Relaxed structures: MgCd2S2Se

Biaxial strain was applied to MgCd2S2Se in the (11-20) plane. Positive strain is tensile. Indices refer to the conventional cell of the ordered crystal (P3m1). The atoms and the rest of the lattice relaxed, so that the only stress is the imposed one.

MgCd2S2Se (P3m1), relaxed in PBEsol (VASP):
{"group": "P3m1", "cell": {"a": 4.144, "c": 10.131}, "sites": [["Cd", "1a", 0, 0, 0.0124], ["Cd", "1c", "2/3", "1/3", 0.652], ["Mg", "1b", "1/3", "2/3", 0.3355], ["S", "1b", "1/3", "2/3", 0.0943], ["S", "1c", "2/3", "1/3", 0.403], ["Se", "1a", 0, 0, 0.7527]]}

MgCd2S2Se (P3m1), -0.8% biaxial strain in the (11-20) plane, relaxed in PBEsol (VASP):
{"group": "Cm", "cell": {"a": 7.12, "b": 4.178, "c": 10.05, "beta": 90.0}, "sites": [["Cd", "2a", 0.1657, 0.5, 0.6524], ["Cd", "2a", 0.4981, 0.5, 0.0133], ["Mg", "2a", 0.3327, 0, 0.3361], ["S", "2a", 0.168, 0.5, 0.402], ["S", "2a", 0.3339, 0, 0.0939], ["Se", "2a", 0.0016, 0, 0.7523]]}

MgCd2S2Se (P3m1), -1.6% biaxial strain in the (11-20) plane, relaxed in PBEsol (VASP):
{"group": "Cm", "cell": {"a": 7.063, "b": 4.213, "c": 9.969, "beta": 90.0}, "sites": [["Cd", "2a", 0.1649, 0.5, 0.6527], ["Cd", "2a", 0.4958, 0.5, 0.0142], ["Mg", "2a", 0.332, 0, 0.3368], ["S", "2a", 0.1695, 0.5, 0.401], ["S", "2a", 0.3343, 0, 0.0934], ["Se", "2a", 0.0035, 0, 0.7519]]}

MgCd2S2Se (P3m1), -2.4% biaxial strain in the (11-20) plane, relaxed in PBEsol (VASP):
{"group": "Cm", "cell": {"a": 7.006, "b": 4.249, "c": 9.888, "beta": 90.0}, "sites": [["Cd", "2a", 0.1641, 0.5, 0.6531], ["Cd", "2a", 0.4931, 0.5, 0.0152], ["Mg", "2a", 0.3314, 0, 0.3375], ["S", "2a", 0.1712, 0.5, 0.3999], ["S", "2a", 0.3345, 0, 0.093], ["Se", "2a", 0.0056, 0, 0.7514]]}

MgCd2S2Se (P3m1), -2.4% biaxial strain in the (11-20) plane, other dimensions held, relaxed in PBEsol (VASP):
{"group": "Cm", "cell": {"a": 7.006, "b": 4.144, "c": 9.888, "beta": 90.0}, "sites": [["Cd", "2a", 0.1656, 0.5, 0.6516], ["Cd", "2a", 0.496, 0.5, 0.0144], ["Mg", "2a", 0.3325, 0, 0.3372], ["S", "2a", 0.1692, 0.5, 0.4002], ["S", "2a", 0.3335, 0, 0.0942], ["Se", "2a", 0.003, 0, 0.7525]]}
